Relaxed structures: PbTiO3

Biaxial strain was applied to PbTiO3 in the (100) plane. Positive strain is tensile. The atoms and the rest of the lattice relaxed, so that the only stress is the imposed one.

PbTiO3 (P4mm), +1.2% biaxial strain in the (100) plane, relaxed in PBEsol (VASP):
{"group": "Pmm2", "cell": {"a": 3.843, "b": 3.922, "c": 4.237}, "sites": [["O", "1a", 0, 0, 0.5318], ["O", "1b", 0, 0.5, 0.0319], ["O", "1c", 0.5, 0, 0.0257], ["Pb", "1d", 0.5, 0.5, 0.6561], ["Ti", "1a", 0, 0, 0.1145]]}

PbTiO3 (P4mm), +2.4% biaxial strain in the (100) plane, relaxed in PBEsol (VASP):
{"group": "Pmm2", "cell": {"a": 3.811, "b": 3.969, "c": 4.287}, "sites": [["O", "1a", 0, 0, 0.5273], ["O", "1b", 0, 0.5, 0.033], ["O", "1c", 0.5, 0, 0.0209], ["Pb", "1d", 0.5, 0.5, 0.6621], ["Ti", "1a", 0, 0, 0.1167]]}

PbTiO3 (P4mm), +3.6% biaxial strain in the (100) plane, relaxed in PBEsol (VASP) (doubtful):
{"group": "Pmm2", "cell": {"a": 3.781, "b": 4.015, "c": 4.337}, "sites": [["O", "1a", 0, 0, 0.5228], ["O", "1b", 0, 0.5, 0.0341], ["O", "1c", 0.5, 0, 0.0163], ["Pb", "1d", 0.5, 0.5, 0.6681], ["Ti", "1a", 0, 0, 0.1188]]}

PbTiO3 (P4mm), +3.6% biaxial strain in the (100) plane, other dimensions held, relaxed in PBEsol (VASP):
{"group": "Pmm2", "cell": {"a": 3.876, "b": 4.015, "c": 4.337}, "sites": [["O", "1a", 0, 0, 0.5191], ["O", "1b", 0, 0.5, 0.0293], ["O", "1c", 0.5, 0, 0.0206], ["Pb", "1d", 0.5, 0.5, 0.6743], ["Ti", "1a", 0, 0, 0.1166]]}
